CuAlSn2O6 (Pmm2)

CuAlSn2O6 was derived from CuInSn2O6 (Pmm2; itself made from PbTiO3 by substitution) by replacing In by Al.

PBEsol: plane-wave DFT (VASP), gave the structure
MACE-MPA-0: machine-learned potential, relaxed for itself

Computing times, on virtual CPUs of a shared server
Method | k-points | One run
PBEsol (VASP) | 9×4×6 | 4.1 min on 2 CPUs
r2SCAN (VASP) | 9×4×6 | 6.4 min on 8 CPUs
HSE03 (VASP) | 5×2×3 | 7.3 min on 6 CPUs
MACE-MPA-0 | n/a | under 1 s on 1 CPU
One run is the wall time to compute the 10-atom cell from scratch, at fixed geometry with those k-points, plus any analysis of its bands, orbitals and charges, which differs between methods.

An atom moved by 1.2 Å as the cell relaxed, so its bonds may not be those that it was built with. A machine-learned potential finds that this structure, once disturbed, distorts and gains at least 208 meV per atom. The density of states is a broadened average over interpolated bands, and can be 20% or more from the value at the Fermi level itself. The orbitals' densities at the program's own Fermi level add up to more than the PBEsol density of states. Two such values in three are over 10% too low, and some by half. The spins were started parallel, and another order may lie lower.

Orthorhombic, Pmm2 (No. 25), with a = 3.054 Å, b = 7.704 Å, c = 4.937 Å
O 1c (1/2, 0, 0.582), 2g (0, 0.309, 0.628), 2h (1/2, 0.153, 0.019), 1d (1/2, 1/2, 0.189)
Cu 1b (0, 1/2, 0.915)
Al 1a (0, 0, 0.873)
Sn 2h (1/2, 0.257, 0.384)

Method | Formation energy (eV/atom) | Spin moment per atom (μB) | Volume per atom (Å³) | Density of states at E_F (states/eV per atom)
PBEsol | −1.487 | 0.01 | 11.61 | 0.14
MACE-MPA-0 | −1.549 | n/a | 12.03 | n/a

It has no band gap in PBEsol, and the states at the Fermi level are mainly Cu d and O p.

At 0 K, MACE-MPA-0 finds it unstable, with imaginary vibration at the zone centre (down to 159i cm⁻¹).